Relaxed structures: Cd2Sn2SiO8

In Cd2Sn2SiO8, every Cd atom was replaced by Mg or Zn. Each began in the structure of Cd2Sn2SiO8, and the atoms and the lattice relaxed within its symmetry.

Cd2Sn2SiO8 (C2/m), unstable to distortion according to a learned potential, relaxed in PBEsol+D3(BJ) (SIESTA):
{"group": "C2/m", "cell": {"a": 12.608, "b": 3.12, "c": 10.059, "beta": 123.84}, "sites": [["Cd", "4i", 0.2369, 0, 0.6427], ["O", "4i", 0.0862, 0, 0.2069], ["O", "4i", 0.0936, 0.5, 0.9969], ["O", "4i", 0.1318, 0, 0.7593], ["O", "4i", 0.1327, 0.5, 0.4625], ["Si", "2a", 0, 0, 0], ["Sn", "4i", 0.0285, 0.5, 0.7552]]}

Mg2Sn2SiO8 (C2/m), unstable to distortion according to a learned potential, relaxed in r2SCAN (VASP):
{"group": "C2/m", "cell": {"a": 11.829, "b": 3.047, "c": 9.662, "beta": 122.51}, "sites": [["Mg", "4i", 0.2369, 0, 0.6282], ["O", "4i", 0.0918, 0.5, 0.9833], ["O", "4i", 0.0989, 0, 0.2133], ["O", "4i", 0.1277, 0, 0.7306], ["O", "4i", 0.1432, 0.5, 0.4772], ["Si", "2a", 0, 0, 0], ["Sn", "4i", 0.0249, 0.5, 0.7398]]}

Mg2Sn2SiO8 (C2/m), unstable to distortion according to a learned potential, relaxed in PBEsol (VASP):
{"group": "C2/m", "cell": {"a": 11.895, "b": 3.05, "c": 9.67, "beta": 122.62}, "sites": [["Mg", "4i", 0.2376, 0, 0.6294], ["O", "4i", 0.0917, 0.5, 0.9834], ["O", "4i", 0.1002, 0, 0.2143], ["O", "4i", 0.1279, 0, 0.7315], ["O", "4i", 0.1438, 0.5, 0.4778], ["Si", "2a", 0, 0, 0], ["Sn", "4i", 0.0243, 0.5, 0.739]]}

Mg2Sn2SiO8 (C2/m), unstable to distortion according to a learned potential, relaxed in PBEsol+D3(BJ) (SIESTA):
{"group": "C2/m", "cell": {"a": 11.886, "b": 3.058, "c": 9.632, "beta": 123.23}, "sites": [["Mg", "4i", 0.2417, 0, 0.632], ["O", "4i", 0.095, 0.5, 0.9886], ["O", "4i", 0.0995, 0, 0.2169], ["O", "4i", 0.1364, 0, 0.7398], ["O", "4i", 0.1433, 0.5, 0.48], ["Si", "2a", 0, 0, 0], ["Sn", "4i", 0.0289, 0.5, 0.7406]]}

Zn2Sn2SiO8 (C2/m), unstable to distortion according to a learned potential, relaxed in PBEsol (VASP):
{"group": "C2/m", "cell": {"a": 11.121, "b": 3.075, "c": 10.273, "beta": 113.37}, "sites": [["O", "4i", 0.0837, 0, 0.1853], ["O", "4i", 0.0962, 0.5, 0.9761], ["O", "4i", 0.1117, 0, 0.7093], ["O", "4i", 0.1381, 0.5, 0.4382], ["Si", "2a", 0, 0, 0], ["Sn", "4i", 0.0155, 0.5, 0.7574], ["Zn", "4i", 0.1823, 0, 0.57]]}

Zn2Sn2SiO8 (C2/m), unstable to distortion according to a learned potential, relaxed in PBEsol+D3(BJ) (SIESTA):
{"group": "C2/m", "cell": {"a": 10.799, "b": 3.073, "c": 10.238, "beta": 118.17}, "sites": [["O", "4i", 0.0846, 0, 0.1963], ["O", "4i", 0.1078, 0.5, 0.9928], ["O", "4i", 0.1296, 0.5, 0.4473], ["O", "4i", 0.1423, 0, 0.7355], ["Si", "2a", 0, 0, 0], ["Sn", "4i", 0.0343, 0.5, 0.7651], ["Zn", "4i", 0.1964, 0, 0.5838]]}

Zn2Sn2SiO8 (C2/m), held on the lattice of Cd2Sn2SiO8, relaxed in r2SCAN (VASP):
{"group": "C2/m", "cell": {"a": 12.679, "b": 3.112, "c": 10.101, "beta": 122.75}, "sites": [["O", "4i", 0.0858, 0, 0.2053], ["O", "4i", 0.0884, 0.5, 0.9886], ["O", "4i", 0.1018, 0, 0.7244], ["O", "4i", 0.1401, 0.5, 0.4768], ["Si", "2a", 0, 0, 0], ["Sn", "4i", 0.0088, 0.5, 0.748], ["Zn", "4i", 0.1824, 0, 0.604]]}

Zn2Sn2SiO8 (C2/m), held on the lattice of Cd2Sn2SiO8, relaxed in PBEsol (VASP):
{"group": "C2/m", "cell": {"a": 12.518, "b": 3.103, "c": 10.193, "beta": 121.93}, "sites": [["O", "4i", 0.0847, 0, 0.2031], ["O", "4i", 0.09, 0.5, 0.9884], ["O", "4i", 0.1039, 0, 0.7204], ["O", "4i", 0.1416, 0.5, 0.4686], ["Si", "2a", 0, 0, 0], ["Sn", "4i", 0.0115, 0.5, 0.7509], ["Zn", "4i", 0.1807, 0, 0.5941]]}

Zn2Sn2SiO8 (C2/m), held on the lattice of Cd2Sn2SiO8, relaxed in PBEsol+D3(BJ) (SIESTA):
{"group": "C2/m", "cell": {"a": 12.61, "b": 3.12, "c": 10.057, "beta": 123.84}, "sites": [["O", "4i", 0.0908, 0, 0.2116], ["O", "4i", 0.0917, 0.5, 0.9908], ["O", "4i", 0.1147, 0, 0.7231], ["O", "4i", 0.1484, 0.5, 0.4745], ["Si", "2a", 0, 0, 0], ["Sn", "4i", 0.0198, 0.5, 0.7453], ["Zn", "4i", 0.2202, 0, 0.6169]]}
